Tetragonal TiNi12Sb3 from first principles

The starting structure is a calculated one from the Alexandria database (agm005869233).

How was it computed?
We optimised the atoms and lattice with plane-wave r2SCAN in our DFT code, keeping the symmetry. For comparison we relaxed it with PBEsol (our DFT code), the machine-learned potential SevenNet-l3i5 and the hybrid HSE06 (our DFT code).

Computing times, on virtual CPUs of a shared AMD EPYC server
Method | k-points | One run
r2SCAN (our DFT code) | 9×9×2 | 99 s on 1 CPU
r2SCAN (VASP) | 9×9×2 | not given
PBEsol (our DFT code) | 9×9×2 | 56 s on 1 CPU
OFR2 (VASP) | 9×9×2 | not given
r2SCAN+rVV10 (our DFT code) | 9×9×2 | 88 s on 2 CPUs
HSE06 (our DFT code) | 9×9×2 | 55 s on 8 CPUs
SevenNet-l3i5 | n/a | under 1 s on 1 CPU
PBEsol+DMFT (w2dynamics) | 10×10×2 | not given
One run is the wall time to compute the 16-atom cell from scratch, at fixed geometry with those k-points, plus any analysis of its bands, orbitals and charges, which differs between methods. DMFT's k-points and times are for primitive cells, which can have fewer atoms, and one run covers its bands and all the iterations of its loop.

The properties listed below are for a state with no moment on Ni. HSE06 tends to make a metal's bands too wide and its moments too large, so a GGA is often nearer to measurement. The density of states is a broadened average over interpolated bands, and can be 20% or more from the value at the Fermi level itself.

Where are the atoms?
Tetragonal, P4/mmm (No. 123), with a = 3.671 Å, c = 14.574 Å
Ti 1a (0, 0, 0)
Ni 1c (1/2, 1/2, 0), 1d (1/2, 1/2, 1/2), 2h (1/2, 1/2, 0.2467), 4i (0, 1/2, 0.1179), 4i (0, 1/2, 0.3729)
Sb 1b (0, 0, 1/2), 2g (0, 0, 0.2454)

What does the calculation predict?
Method | Formation energy (eV/atom) | Bulk modulus (GPa) | Density of states within 0.4 eV of E_F (states/eV per atom) | Shear modulus (GPa)
r2SCAN | −0.179 | n/a | 0.66 | n/a
PBEsol | −0.253 | 198 | 0.67 | 80
SevenNet-l3i5 | −0.259 | 176 | n/a | 60
HSE06 | −0.217 | 193 | 0.43 | 69

What is known of its stability?
At 0 K, PBEsol finds no imaginary vibration at the zone centre.